Crystal record: Hf4S7Se (R3m)

This crystal was built from Sn4S7Se (R3m; itself made from SnS2 by substitution) by replacing Sn by Hf.

The geometry is from PBE (GPAW, 550 eV cutoff) under symmetry constraints. Single-point runs followed with the hybrid HSE03 (VASP) and mBJ (VASP). Values from the machine-learned potential MACE-MPA-0 follow a separate relaxation.

Computing times, on virtual CPUs of a shared server
Method | k-points | One run
PBE (GPAW) | 4×4×4 | 4.1 min on 2 CPUs
mBJ (VASP) | 4×4×4 | not given
HSE03 (VASP) | 2×2×2 | not given
MACE-MPA-0 | n/a | under 1 s on 1 CPU
One run is the wall time to compute the 12-atom cell from scratch, at fixed geometry with those k-points, plus any analysis of its bands, orbitals and charges, which differs between methods.

The formation energy's elemental references include the S8 molecule.

Property | Method and value
Band gap (eV) | PBE gives 0.56, HSE03 gives 1.10, mBJ gives 1.39
Formation energy (eV/atom) | PBE gives −1.544, MACE-MPA-0 gives −1.542
Volume per atom (Å³) | PBE gives 23.79, MACE-MPA-0 gives 23.71
Bulk modulus (GPa) | MACE-MPA-0 gives 41
Harmonic-mean electron mass (m_e) | PBE gives 0.311
Harmonic-mean hole mass (m_e) | PBE gives 0.50

In PBE the gap is direct; the valence edge is mainly S p and Se p; the conduction edge is mainly Hf d.

At 0 K, MACE-MPA-0 finds no imaginary vibration at the zone centre.

Trigonal, R3m (No. 160, hexagonal axes), with a = 7.415 Å, c = 17.986 Å
S 9b (0.0129, 0.5065, 0.1273), 3a (0, 0, 0.6222), 9b (0.3194, 0.1597, 0.2905)
Se 3a (0, 0, 0.1201)
Hf 9b (0.1680, 0.3360, 0.2095), 3a (0, 0, 0.3757)